Co3Pt2Ni3 (P-4m2)

Co3Pt2Ni3 was derived from Co3Pt2Cu3 (P-4m2; itself made from PtNi3 by substitution) by replacing Cu by Ni.

PBEsol: plane-wave DFT (VASP), gave the structure
MACE-MPA-0: machine-learned potential, relaxed for itself
r2SCAN: meta-GGA DFT (VASP), at the PBEsol geometry

Computing times, on virtual CPUs of a shared server
Method | k-points | One run
PBEsol (VASP) | 11×11×5 | 87 s on 6 CPUs
r2SCAN (VASP) | 11×11×5 | 8.6 min on 8 CPUs
MACE-MPA-0 | n/a | under 1 s on 1 CPU
One run is the wall time to compute the 8-atom cell from scratch, at fixed geometry with those k-points, plus any analysis of its bands, orbitals and charges, which differs between methods.

The density of states is a broadened average over interpolated bands, and can be 20% or more from the value at the Fermi level itself. Bulk Co3Pt2Ni3 was computed with parallel spins. At its relaxed geometry under PBEsol, one antiparallel start ends about 100 meV per magnetic atom higher, and no other order was tried.

The crystal is tetragonal (P-4m2). Its primitive cell in extended XYZ format, in Å:
8
Lattice="3.612 0 0 0 3.612 0 0 0 7.1667" pbc="T T T"
Co 1.806 0 1.778
Co 1.806 1.806 0
Co 0 1.806 5.389
Ni 0 1.806 1.78
Ni 1.806 0 5.386
Ni 1.806 1.806 3.583
Pt 0 0 0
Pt 0 0 3.583

At 0 K, MACE-MPA-0 finds no imaginary vibration in a supercell of 32 atoms.

Formation energy (eV/atom): PBEsol gives −0.060, MACE-MPA-0 gives −0.075
Spin moment per atom (μB): PBEsol gives 1.00, r2SCAN gives 1.13
Volume per atom (Å³): PBEsol gives 11.69, MACE-MPA-0 gives 12.31
Bulk modulus (GPa): MACE-MPA-0 gives 219
Density of states at E_F (states/eV per atom): PBEsol gives 1.26, r2SCAN gives 0.78

It has no band gap in PBEsol, and the states at the Fermi level are mainly Co d and Ni d.